Monoclinic H2PbRu2As2O10 from first principles

H2PbRu2As2O10 was modelled from H2PbFe2As2O10 (C2/m) by replacing Fe by Ru.

Method
The geometry is from PBE (VASP, 520 eV cutoff) under symmetry constraints. Single-point runs followed with LAK (VASP). Values from the machine-learned potential PET-OMat-S follow a separate relaxation.

Computing times, on virtual CPUs of a shared server
Method | k-points | One run
PBE (VASP) | 6×6×5 | 2.6 min on 12 CPUs
LAK (VASP) | 6×6×5 | 11 min on 16 CPUs
PET-OMat-S | n/a | under 1 s on 1 CPU
One run is the wall time to compute the 17-atom cell from scratch, at fixed geometry with those k-points, plus any analysis of its bands, orbitals and charges, which differs between methods.

Spin-orbit coupling is left out of the properties listed below, though the crystal holds Pb. Bulk H2PbRu2As2O10 was computed with parallel spins. At its relaxed geometry under PBE, one antiparallel start ends about 30 meV per magnetic atom lower, so the moment, gap and stability given are not the ground state's.

Properties
Property | Method and value
Band gap (eV) | PBE gives 0.13, LAK gives 0.78
Formation energy (eV/atom) | PBE gives −1.039
Spin moment per atom (μB) | PBE gives 0.12, LAK gives 0.12
Volume per atom (Å³) | PBE gives 12.31, PET-OMat-S gives 12.22
Bulk modulus (GPa) | PET-OMat-S gives 86

The PBE gap is so narrow that the bands may be crossed or inverted.

Stability
At 0 K, PET-OMat-S finds no imaginary vibration in a supercell of 68 atoms.

Structure
{"space_group": "C2/m (No. 12)", "abc_angstrom": [9.401, 6.492, 7.632], "angles": [90, 116.03, 90], "sites": [["H", "4i", 0.2112, 0, 0.7427], ["O", "4i", 0.3173, 0, 0.3775], ["O", "4i", 0.1799, 0, 0.6002], ["O", "8j", 0.0365, 0.2761, 0.2657], ["O", "4i", 0.7272, 0, 0.005], ["Ru", "4f", 0.25, 0.25, 0.5], ["As", "4i", 0.4198, 0, 0.2249], ["Pb", "2a", 0, 0, 0]]}